Relaxed structures: W2S3Se

One point defect at a time was put into W2S3Se: S-on-Se antisite (site 1 of 2); W vacancy (site 2 of 4); O interstitial. The perfect cell has 36 atoms. Its lattice was held, and the atoms relaxed.

A neutral S-on-Se antisite (site 1 of 2) in W2S3Se (P3m1), 36-atom cell, relaxed in PBE+D3(BJ) (VASP):
{"group": "P31m", "cell": {"a": 5.515, "c": 24.586}, "sites": [["S", "1a", 0, 0, 0.3062], ["S", "1a", 0, 0, 0.4341], ["S", "1a", 0, 0, 0.8145], ["S", "1a", 0, 0, 0.9418], ["S", "2b", "1/3", "2/3", 0.3075], ["S", "2b", "1/3", "2/3", 0.8146], ["S", "2b", "1/3", "2/3", 0.9418], ["S", "3c", 0, 0.3327, 0.5596], ["S", "3c", 0, 0.3333, 0.0609], ["S", "3c", 0, 0.3334, 0.1882], ["Se", "2b", "1/3", "2/3", 0.4409], ["Se", "3c", 0, 0.3335, 0.6933], ["W", "1a", 0, 0, 0.1245], ["W", "1a", 0, 0, 0.6229], ["W", "2b", "1/3", "2/3", 0.1245], ["W", "2b", "1/3", "2/3", 0.6227], ["W", "3c", 0, 0.3302, 0.3704], ["W", "3c", 0, 0.3333, 0.8782]]}

A neutral W vacancy (site 2 of 4) in W2S3Se (P3m1), 36-atom cell, spin-polarized, relaxed in PBE+D3(BJ) (VASP):
{"group": "P31m", "cell": {"a": 5.515, "c": 24.586}, "sites": [["S", "1a", 0, 0, 0.0617], ["S", "1a", 0, 0, 0.1888], ["S", "1a", 0, 0, 0.5607], ["S", "2b", "1/3", "2/3", 0.0616], ["S", "2b", "1/3", "2/3", 0.189], ["S", "2b", "1/3", "2/3", 0.5606], ["S", "3c", 0, 0.6643, 0.3058], ["S", "3c", 0, 0.6667, 0.9427], ["S", "3c", 0, 0.6667, 0.8154], ["Se", "1a", 0, 0, 0.6943], ["Se", "2b", "1/3", "2/3", 0.6944], ["Se", "3c", 0, 0.6733, 0.4366], ["W", "1a", 0, 0, 0.879], ["W", "2b", "1/3", "2/3", 0.3643], ["W", "2b", "1/3", "2/3", 0.879], ["W", "3c", 0, 0.6663, 0.6238], ["W", "3c", 0, 0.6663, 0.1253]]}

A neutral O interstitial in W2S3Se (P3m1), 36-atom cell, relaxed in PBE+D3(BJ) (VASP):
{"group": "P31m", "cell": {"a": 5.515, "c": 24.586}, "sites": [["O", "1a", 0, 0, 0.8523], ["S", "1a", 0, 0, 0.5501], ["S", "1a", 0, 0, 0.7599], ["S", "1a", 0, 0, 0.9617], ["S", "2b", "1/3", "2/3", 0.546], ["S", "2b", "1/3", "2/3", 0.8316], ["S", "2b", "1/3", "2/3", 0.9582], ["S", "3c", 0, 0.3331, 0.1958], ["S", "3c", 0, 0.3339, 0.0694], ["S", "3c", 0, 0.6665, 0.303], ["Se", "1a", 0, 0, 0.6742], ["Se", "2b", "1/3", "2/3", 0.6829], ["Se", "3c", 0, 0.6672, 0.4358], ["W", "1a", 0, 0, 0.1326], ["W", "1a", 0, 0, 0.3655], ["W", "2b", "1/3", "2/3", 0.1327], ["W", "2b", "1/3", "2/3", 0.3656], ["W", "3c", 0, 0.3264, 0.896], ["W", "3c", 0, 0.6508, 0.6102]]}
